Crystal record: Ta6NbWC4N4 (Fmm2)

Ta6NbWC4N4 was modelled from Ta3NbC2N2 (Pmm2; itself made from TaN by substitution) by replacing 50% of the Nb by W in an ordered pattern.

Our DFT code relaxed the cell in r2SCAN, with our DFT code's soft PAW datasets, plane waves to 500 eV, Gaussian smearing of 0.1 eV. That geometry also served for the hybrid HSE06 (our DFT code). A copy was also relaxed with the machine-learned potential PET-OMAD-S.

Computing times, on virtual CPUs of a shared AMD EPYC server
Method | k-points | One run
r2SCAN (our DFT code) | 7×7×7 | 3.8 min on 1 CPU
r2SCAN (VASP) | 7×7×7 | not given
r2SCAN+SOC (our DFT code) | 7×7×7 | 3.6 min on 4 CPUs
HSE06 (our DFT code) | 7×7×7 | 1.7 min on 12 CPUs
PET-OMAD-S | n/a | under 1 s on 1 CPU
PBEsol+DMFT (w2dynamics) | 8×8×8 | not given
One run is the wall time to compute the 16-atom cell from scratch, at fixed geometry with those k-points, plus any analysis of its bands, orbitals and charges, which differs between methods. DMFT's k-points and times are for primitive cells, which can have fewer atoms, and one run covers its bands and all the iterations of its loop.

The formation energy's elemental references include diamond-cubic C. HSE06 tends to make a metal's bands too wide and its moments too large, so a GGA is often nearer to measurement. The density of states is a broadened average over interpolated bands, and can be 20% or more from the value at the Fermi level itself.

data_Ta6NbWC4N4
_symmetry_space_group_name_H-M 'Fmm2'
_symmetry_Int_Tables_number 42
_cell_length_a 5.743
_cell_length_b 5.952
_cell_length_c 20.581
_cell_angle_alpha 90
_cell_angle_beta 90
_cell_angle_gamma 90
loop_
_atom_site_label
_atom_site_fract_x
_atom_site_fract_y
_atom_site_fract_z
C1 0.2524 0 0.0435
C2 0.25 0.25 0.4147
N1 0.25 0.25 0.1687
N2 0.2536 0 0.2898
W1 0 0 0.8737
Nb1 0 0 0.3741
Ta1 0 0.2541 0.4999
Ta2 0 0 0.6257
Ta3 0 0 0.1259
Ta4 0 0.2516 0.2503

At 0 K, PET-OMAD-S finds no imaginary vibration in a supercell of 64 atoms.

Property | r2SCAN | HSE06 | PET-OMAD-S
Formation energy (eV/atom) | −0.791 | n/a | −0.812
Volume per atom (Å³) | 10.99 | n/a | 10.84
Bulk modulus (GPa) | n/a | n/a | 303
Density of states within 0.4 eV of E_F (states/eV per atom) | 0.43 | 0.35 | n/a

It has no band gap in r2SCAN. It has none in HSE06 either. Dynamical mean-field theory (PBEsol+DMFT in w2dynamics; U = 3.1 eV and J = 0.48 eV on Nb d; a static U of 6 eV on N p) describes the paramagnet at 600 K. Such results depend on U and J, and some true Mott insulators stay metals. The paramagnet is a Fermi liquid. It has a mass enhancement of 1.0 and no large unscreened d moment.